Relaxed structures: VSi

In VSi, every V atom was replaced by Mn, Fe or Mo. Each began in the structure of VSi, and the atoms and the lattice relaxed within its symmetry.

VSi (P213), relaxed in TPSS (VASP):
{"group": "P2_13", "cell": {"a": 4.704}, "sites": [["Si", "4a", 0.0973, 0.5973, 0.9027], ["V", "4a", 0.1107, 0.1107, 0.1107]]}

VSi (P213), relaxed in vdW-DF-C09 (SIESTA):
{"group": "P2_13", "cell": {"a": 4.718}, "sites": [["Si", "4a", 0.097, 0.597, 0.903], ["V", "4a", 0.1108, 0.1108, 0.1108]]}

MnSi (P213), spin-polarized, relaxed in TPSS (VASP):
{"group": "P2_13", "cell": {"a": 4.482}, "sites": [["Mn", "4a", 0.1123, 0.1123, 0.1123], ["Si", "4a", 0.0957, 0.5957, 0.9043]]}

MnSi (P213), spin-polarized, relaxed in HSE06 (our DFT code) (doubtful):
{"group": "P2_13", "cell": {"a": 4.658}, "sites": [["Mn", "4a", 0.1094, 0.1094, 0.1094], ["Si", "4a", 0.0947, 0.5947, 0.9053]]}

FeSi (P213), relaxed in TPSS (VASP):
{"group": "P2_13", "cell": {"a": 4.409}, "sites": [["Fe", "4a", 0.1119, 0.1119, 0.1119], ["Si", "4a", 0.0915, 0.5915, 0.9085]]}

MoSi (P213), relaxed in LDA (VASP):
{"group": "P2_13", "cell": {"a": 4.818}, "sites": [["Mo", "4a", 0.1124, 0.1124, 0.1124], ["Si", "4a", 0.0979, 0.5979, 0.9021]]}

MoSi (P213), relaxed in TPSS (VASP):
{"group": "P2_13", "cell": {"a": 4.854}, "sites": [["Mo", "4a", 0.1119, 0.1119, 0.1119], ["Si", "4a", 0.0981, 0.5981, 0.9019]]}

MoSi (P213), relaxed in HSE06 (our DFT code):
{"group": "P2_13", "cell": {"a": 4.837}, "sites": [["Mo", "4a", 0.1138, 0.1138, 0.1138], ["Si", "4a", 0.0988, 0.5988, 0.9012]]}

MoSi (P213), relaxed in vdW-DF-C09 (SIESTA):
{"group": "P2_13", "cell": {"a": 4.864}, "sites": [["Mo", "4a", 0.1123, 0.1123, 0.1123], ["Si", "4a", 0.0978, 0.5978, 0.9022]]}

MoSi (P213), held on the lattice of VSi, relaxed in r2SCAN (our DFT code):
{"group": "P2_13", "cell": {"a": 4.711}, "sites": [["Mo", "4a", 0.1108, 0.1108, 0.1108], ["Si", "4a", 0.0986, 0.5986, 0.9014]]}

MoSi (P213), held on the lattice of VSi, relaxed in PBEsol (our DFT code):
{"group": "P2_13", "cell": {"a": 4.693}, "sites": [["Mo", "4a", 0.1102, 0.1102, 0.1102], ["Si", "4a", 0.0984, 0.5984, 0.9016]]}

MoSi (P213), held on the lattice of VSi, relaxed in LDA (VASP):
{"group": "P2_13", "cell": {"a": 4.669}, "sites": [["Mo", "4a", 0.11, 0.11, 0.11], ["Si", "4a", 0.0984, 0.5984, 0.9016]]}

MoSi (P213), held on the lattice of VSi, relaxed in TPSS (VASP):
{"group": "P2_13", "cell": {"a": 4.704}, "sites": [["Mo", "4a", 0.1097, 0.1097, 0.1097], ["Si", "4a", 0.0985, 0.5985, 0.9015]]}

MoSi (P213), held on the lattice of VSi, relaxed in HSE06 (our DFT code):
{"group": "P2_13", "cell": {"a": 4.688}, "sites": [["Mo", "4a", 0.1113, 0.1113, 0.1113], ["Si", "4a", 0.0992, 0.5992, 0.9008]]}
